ZrNbCl6 (Fm-3m)

ZrNbCl6 was modelled from ZrTaCl6 (Fm-3m; itself made from ZrVF6 by substitution) by replacing Ta by Nb.

VASP relaxed the cell in PBEsol, with PBE PAW potentials (Cl, Zr_sv, Nb_sv), a 500 eV cutoff, Gaussian smearing of 0.1 eV. A copy was also relaxed with the machine-learned potential SevenNet-0.

Computing times, on virtual CPUs of a shared server
Method | k-points | One run
PBEsol (VASP) | 7×7×7 | 2.3 min on 1 CPU
r2SCAN (VASP) | 7×7×7 | 3.1 min on 2 CPUs
SevenNet-0 | n/a | under 1 s on 1 CPU
One run is the wall time to compute the 8-atom cell from scratch, at fixed geometry with those k-points, plus any analysis of its bands, orbitals and charges, which differs between methods.

A machine-learned potential finds that this structure, once disturbed, distorts and gains at least 57 meV per atom. The density of states is a broadened average over interpolated bands, and can be 20% or more from the value at the Fermi level itself.

Formation energy (eV/atom): PBEsol gives −1.393, SevenNet-0 gives −1.258
Volume per atom (Å³): PBEsol gives 29.09, SevenNet-0 gives 30.97
Bulk modulus (GPa): SevenNet-0 gives 34
Density of states at E_F (states/eV per atom): PBEsol gives 0.62
Shear modulus (GPa): SevenNet-0 gives 17
Debye temperature from elasticity (K): SevenNet-0 gives 270
Highest phonon at Γ (cm⁻¹): SevenNet-0 gives 321

It has no band gap in PBEsol, and the states at the Fermi level are mainly Nb d. Local-orbital PBE in the program SIESTA disagrees on the bulk modulus, giving 56 GPa.

At 0 K, local-orbital PBE in the program SIESTA finds it unstable, with imaginary vibration at the zone centre (down to 39i cm⁻¹).

The crystal is cubic (Fm-3m). Its primitive cell in POSCAR format:
ZrNbCl6
1.0
0 4.8821 4.8821
4.8821 0 4.8821
4.8821 4.8821 0
Cl Zr Nb
6 1 1
Direct
0.7473 0.7473 0.2527
0.7473 0.2527 0.7473
0.2527 0.2527 0.7473
0.7473 0.2527 0.2527
0.2527 0.7473 0.7473
0.2527 0.7473 0.2527
0 0 0
0.5 0.5 0.5